Computed properties of Mg2ZrTiO6 (P21/c)

Mg2ZrTiO6 was derived from CaTiO3 (Pnma) by replacing Ca by Mg, then replacing 50% of the Ti by Zr in an ordered pattern.

How was it computed?
Our DFT code relaxed the cell in HSE06, with our DFT code's soft PAW datasets, plane waves to 420 eV, Gaussian smearing of 0.02 eV. A copy was also relaxed with r2SCAN (our DFT code) and the machine-learned potential MACE-MPA-0.

Computing times, on virtual CPUs of a shared AMD EPYC server
Method | k-points | One run
HSE06 (our DFT code) | 4×3×4 | 92 s on 2 CPUs
r2SCAN (our DFT code) | 4×3×4 | 46 s on 1 CPU
rSCAN (VASP) | 4×3×4 | not given
TPSSh (VASP) | 2×2×2 | not given
MACE-MPA-0 | n/a | under 1 s on 1 CPU
One run is the wall time to compute the 20-atom cell from scratch, at fixed geometry with those k-points, plus any analysis of its bands, orbitals and charges, which differs between methods.

A machine-learned potential finds that this structure, once disturbed, distorts and gains at least 21 meV per atom.

Where are the atoms?
data_Mg2ZrTiO6
_symmetry_space_group_name_H-M 'P21/c'
_symmetry_Int_Tables_number 14
_cell_length_a 5.171
_cell_length_b 5.365
_cell_length_c 9.188
_cell_angle_alpha 90
_cell_angle_beta 124.03
_cell_angle_gamma 90
loop_
_atom_site_label
_atom_site_fract_x
_atom_site_fract_y
_atom_site_fract_z
O1 0.1304 0.0719 0.2584
O2 0.2497 0.6724 0.0641
O3 0.4056 0.1899 0.0722
Mg1 0.2502 0.454 0.2468
Zr1 0 0 0
Ti1 0.5 0 0.5

What is known of its stability?
At 0 K, PBEsol in our DFT code finds it unstable, with imaginary vibration at the zone centre (down to 133i cm⁻¹).

What does the calculation predict?
Property | HSE06 | r2SCAN | MACE-MPA-0
Band gap (eV) | 4.59 | 3.36 | n/a
Formation energy (eV/atom) | −3.073 | −3.221 | −3.068
Volume per atom (Å³) | 10.56 | 10.63 | 10.99
Bulk modulus (GPa) | n/a | n/a | 169
Harmonic-mean electron mass (m_e) | 1.113 | n/a | n/a

In HSE06 the gap is direct.